Relaxed structures: MgSnCoF6

Films of MgSnCoF6 with (11-20) faces were cut to different thicknesses. Each has the bulk's composition, and bare surfaces. The in-plane lattice was held at the bulk's, and all atoms relaxed.

MgSnCoF6 (P312), spin-polarized, relaxed in PBEsol:
{"group": "P312", "cell": {"a": 5.302, "c": 5.089}, "sites": [["Co", "1c", "1/3", "2/3", 0], ["F", "6l", 0.0249, 0.3288, 0.7872], ["Mg", "1a", 0, 0, 0], ["Sn", "1f", "2/3", "1/3", 0.5]]}

MgSnCoF6 (P312), spin-polarized, relaxed in r2SCAN:
{"group": "P312", "cell": {"a": 5.312, "c": 5.093}, "sites": [["Co", "1c", "1/3", "2/3", 0], ["F", "6l", 0.0246, 0.3265, 0.7882], ["Mg", "1a", 0, 0, 0], ["Sn", "1f", "2/3", "1/3", 0.5]]}

The (11-20) surface of MgSnCoF6 (P312), 5.3 Å film, spin-polarized, relaxed in HSE06:
18
Lattice="5.1412 0 0 0 9.2434 0 0 0 17.5986" pbc="T T F"
F 4.252 0 6.484
F 4.683 3.145 6.571
F 4.3 6.081 6.635
Sn 2.98 7.657 7.155
Co 5.031 1.504 7.49
Mg 5.094 4.647 7.667
F 1.167 0.289 8.378
F 1.211 5.889 8.463
F 1.04 3.14 8.627
F 4.101 7.762 8.972
F 3.93 1.267 9.135
F 3.974 4.91 9.22
Mg 0.047 0.025 9.932
Co 0.11 6.126 10.109
Sn 2.161 3.035 10.444
F 0.842 1.46 10.964
F 0.458 7.767 11.027
F 0.889 4.622 11.114

The (11-20) surface of MgSnCoF6 (P312), 5.3 Å film, spin-polarized, relaxed in PBEsol:
18
Lattice="5.0891 0 0 0 9.1829 0 0 0 17.5986" pbc="T T F"
F 4.148 0.026 6.524
F 4.571 3.103 6.577
F 4.184 6.029 6.653
Sn 2.866 7.61 7.228
Co 4.963 1.494 7.493
Mg 5.023 4.611 7.669
F 1.161 0.28 8.341
F 1.211 5.877 8.436
F 1.048 3.111 8.566
F 4.041 7.702 9.033
F 3.878 1.286 9.162
F 3.928 4.871 9.257
Mg 0.066 0.019 9.93
Co 0.126 6.086 10.105
Sn 2.223 3.019 10.371
F 0.905 1.437 10.945
F 0.518 7.694 11.022
F 0.941 4.618 11.074

The (11-20) surface of MgSnCoF6 (P312), 5.3 Å film, spin-polarized, relaxed in r2SCAN:
18
Lattice="5.0927 0 0 0 9.2004 0 0 0 17.5986" pbc="T T F"
F 4.247 9.191 6.526
F 4.638 3.12 6.57
F 4.268 6.071 6.651
Sn 2.928 7.63 7.16
Co 5.021 1.503 7.507
Mg 5.061 4.623 7.662
F 1.186 0.279 8.407
F 1.217 5.869 8.474
F 1.047 3.116 8.616
F 4.046 7.716 8.983
F 3.876 1.269 9.125
F 3.907 4.88 9.192
Mg 0.032 0.023 9.936
Co 0.072 6.103 10.091
Sn 2.164 3.03 10.439
F 0.825 1.47 10.948
F 0.455 7.72 11.029
F 0.846 4.591 11.073

The (11-20) surface of MgSnCoF6 (P312), 8.0 Å film, spin-polarized, relaxed in PBEsol:
27
Lattice="5.0891 0 0 0 9.1829 0 0 0 20.2494" pbc="T T F"
F 4.416 3.071 6.537
F 4.133 6.073 6.725
F 4.277 9.178 6.669
Sn 2.888 7.691 7.381
Co 0.056 1.553 7.473
Mg 5.064 4.584 7.558
F 1.208 3.106 8.148
F 1.182 0.287 8.539
F 1.125 5.911 8.482
F 4.013 1.392 9.143
F 4.004 4.625 9.19
F 4.062 7.681 9.257
Mg 0 0.045 10.125
Sn 2.545 2.961 10.125
Co 0 6.068 10.125
F 1.027 7.681 10.992
F 1.076 1.392 11.106
F 1.085 4.625 11.059
F 3.908 0.287 11.71
F 3.964 5.911 11.767
F 3.881 3.106 12.101
Mg 0.025 4.584 12.691
Co 5.034 1.553 12.777
Sn 2.201 7.691 12.869
F 0.956 6.073 13.524
F 0.812 9.178 13.58
F 0.673 3.071 13.712

The (11-20) surface of MgSnCoF6 (P312), 8.0 Å film, spin-polarized, relaxed in r2SCAN:
27
Lattice="5.0927 0 0 0 9.2004 0 0 0 20.2494" pbc="T T F"
F 4.443 3.093 6.542
F 4.23 6.113 6.741
F 4.385 9.156 6.677
Sn 2.967 7.711 7.333
Co 0.112 1.567 7.474
Mg 0.033 4.594 7.549
F 1.273 3.121 8.101
F 1.172 5.883 8.517
F 1.224 0.311 8.596
F 4.047 1.406 9.122
F 4.045 4.603 9.156
F 4.103 7.705 9.208
Mg 0 0.053 10.125
Sn 2.546 2.96 10.125
Co 0 6.067 10.125
F 0.99 7.705 11.041
F 1.045 1.406 11.127
F 1.048 4.603 11.093
F 3.869 0.311 11.653
F 3.92 5.883 11.733
F 3.82 3.121 12.148
Mg 5.06 4.594 12.7
Co 4.981 1.567 12.776
Sn 2.126 7.711 12.916
F 0.862 6.113 13.508
F 0.708 9.156 13.572
F 0.649 3.093 13.707

The (11-20) surface of MgSnCoF6 (P312), 10.6 Å film, spin-polarized, relaxed in HSE06:
36
Lattice="5.1412 0 0 0 9.2434 0 0 0 22.9003" pbc="T T F"
F 4.488 3.119 6.528
F 4.342 9.234 6.615
F 4.271 6.114 6.689
Sn 3.003 7.712 7.282
Co 0.039 1.569 7.471
Mg 0.004 4.608 7.541
F 1.214 3.127 8.188
F 1.21 5.852 8.434
F 1.212 0.334 8.5
F 4.159 7.743 9.118
F 4.089 1.434 9.191
F 4.103 4.664 9.183
Mg 0.074 0.037 10.073
Sn 2.545 3.045 10.138
Co 0.113 6.119 10.088
F 1.08 7.739 10.779
F 1.054 1.431 11.14
F 1.09 4.691 11.203
F 4.051 0.07 11.697
F 4.087 6.052 11.761
F 4.061 3.117 12.122
Co 5.028 1.497 12.812
Mg 5.067 4.658 12.827
Sn 2.596 7.666 12.762
F 1.038 0.042 13.717
F 1.052 6.055 13.71
F 0.982 3.121 13.782
F 3.93 4.955 14.4
F 3.932 1.23 14.466
F 3.927 7.748 14.713
Co 5.102 6.191 15.429
Mg 5.137 9.23 15.359
Sn 2.138 3.091 15.618
F 0.87 1.492 16.211
F 0.799 4.612 16.285
F 0.653 7.74 16.373

The (11-20) surface of MgSnCoF6 (P312), 10.6 Å film, spin-polarized, relaxed in PBEsol:
36
Lattice="5.0891 0 0 0 9.1829 0 0 0 22.9003" pbc="T T F"
F 4.418 3.074 6.551
F 4.274 0.01 6.671
F 4.142 6.063 6.728
Sn 2.891 7.684 7.364
Co 0.037 1.556 7.492
Mg 5.066 4.581 7.564
F 1.206 3.108 8.193
F 1.199 5.86 8.433
F 1.222 0.34 8.517
F 4.036 1.417 9.209
F 4.055 4.628 9.233
F 4.095 7.683 9.184
Mg 0.066 0.028 10.093
Sn 2.518 3.009 10.145
Co 0.114 6.081 10.093
F 1.106 7.672 10.783
F 1.049 1.42 11.161
F 1.101 4.659 11.178
F 3.988 0.067 11.722
F 4.04 6.011 11.739
F 3.983 3.081 12.117
Co 4.975 1.489 12.807
Mg 5.023 4.62 12.807
Sn 2.571 7.6 12.755
F 1.035 0.037 13.667
F 0.994 3.091 13.716
F 1.053 6.009 13.692
F 3.867 4.931 14.384
F 3.89 1.268 14.468
F 3.883 7.699 14.707
Mg 0.023 9.172 15.336
Co 5.052 6.148 15.408
Sn 2.198 3.093 15.536
F 0.947 1.472 16.172
F 0.815 4.601 16.229
F 0.671 7.665 16.349

The (11-20) surface of MgSnCoF6 (P312), 10.6 Å film, spin-polarized, relaxed in r2SCAN:
36
Lattice="5.0927 0 0 0 9.2004 0 0 0 22.9003" pbc="T T F"
F 4.403 3.1 6.573
F 4.345 9.184 6.686
F 4.229 6.103 6.753
Sn 2.949 7.7 7.324
Co 0.076 1.576 7.492
Mg 0.03 4.59 7.553
F 1.266 3.115 8.122
F 1.25 5.829 8.464
F 1.253 0.356 8.553
F 4.118 7.705 9.145
F 4.074 1.435 9.209
F 4.109 4.602 9.214
Mg 0.079 0.032 10.091
Sn 2.537 3.014 10.136
Co 0.127 6.084 10.096
F 1.09 7.697 10.801
F 1.059 1.409 11.171
F 1.108 4.674 11.215
F 3.985 0.074 11.685
F 4.034 6.009 11.729
F 4.003 3.097 12.099
Co 4.966 1.484 12.804
Mg 5.013 4.632 12.81
Sn 2.556 7.615 12.765
F 0.984 0.002 13.687
F 1.019 6.035 13.691
F 0.975 3.104 13.755
F 3.839 4.956 14.348
F 3.843 1.229 14.437
F 3.827 7.715 14.779
Mg 5.063 9.19 15.347
Co 5.016 6.176 15.408
Sn 2.144 3.1 15.576
F 0.864 1.502 16.147
F 0.748 4.584 16.214
F 0.69 7.7 16.327
